Crystal record: Fe5CoSi5 (C2/m)

The starting structure is that of Fe6Ge5 (C2/m), with the Fe on one of its sites replaced by Co, and Ge replaced by Si.

VASP relaxed the atoms and the lattice in PBE, with PBE PAW potentials (Si, Fe_pv, Co), a 520 eV cutoff, Gaussian smearing of 0.1 eV and 5×5×4 k-points along the computed cell's own vectors. The spins are collinear and spin–orbit coupling is left out, so no moment has an orbital part. An atom's moment is the part within a sphere round it, so the atoms' moments needn't add up to the cell's. In a test, such moments on V to Ni lay typically 0.2 to 0.4 μB from measured ordered moments. In a test, a search of spin orders like the one below ended with antiparallel spins for three in four known antiferromagnets, and with parallel ones for seven in eight ferromagnets.

Computing times, on virtual CPUs of a shared Intel Xeon server
Method | k-points | Work | Runs | Total CPU time
PBE (VASP) | 5×5×4 | 1 cell of 22 atoms, relaxed | 7 | 6.6 h
A total includes any relaxation, mostly from another method's geometry, and further runs for band edges, spin states, other properties or references, whose cells and meshes can differ.

The PBE formation energy is against the pure elements, each relaxed by the same method, and has no fitted corrections. In a test on known compounds, such values lay typically 0.05 eV per atom from measured enthalpies, and over 0.18 in one case of ten. It doesn't show whether the crystal is stable against other compounds.

The crystal is monoclinic (C2/m). Its 22-atom cell in extended XYZ format, in Å:
22
Lattice="4.8544 -3.7171 0.0067 4.8544 3.7171 0.0067 -2.5671 0 6.9749" pbc="T T T"
Si 2.324 0 2.574
Si 3.558 0 0.11
Si 4.714 -2.247 1.5
Si -0.092 0 4.094
Si 4.714 2.247 1.5
Si 3.584 0 6.878
Si 2.428 -2.247 5.489
Si 7.234 0 2.894
Si 4.818 0 4.414
Si 2.428 2.247 5.489
Fe 1.167 0 0.135
Fe 4.888 1.993 5.748
Fe 2.211 0 5.021
Fe 4.931 0 1.968
Fe 2.254 -1.993 1.24
Fe 5.975 0 6.854
Fe 4.888 -1.993 5.748
Fe 2.254 1.993 1.24
Fe 1.144 1.859 3.491
Fe 1.144 -1.859 3.491
Co 3.571 -1.814 3.494
Co 3.571 1.814 3.494

Spin moments in μB, in the same order of atoms:
PBE: −0.03 −0.04 −0.04 −0.03 −0.04 −0.04 −0.04 −0.03 −0.03 −0.04 1.76 1.64 0.60 0.60 1.64 1.76 1.64 1.64 0.26 0.26 0.08 0.08

Net spin moment of the 22-atom cell: PBE gives 11.26 μB
Formation energy: PBE gives −0.392 eV/atom
Volume: PBE gives 11.45 Å³ per atom

In PBE the state given has parallel spins, and no gap or one of under 0.1 eV. Its spins started with sizes of 3 μB on Fe and 2.5 μB on Co. The crystal was first relaxed from a start with parallel spins, and two other patterns of signs were then tried at that geometry. The first state is the one given. The nearest other had antiparallel spins that cancel, and lay 57 meV per atom of Fe above it. An order that wasn't tried may lie lower. The relaxation kept the symmetry of the atoms and their starting spins. Any distortions of under 0.02 Å were then averaged out.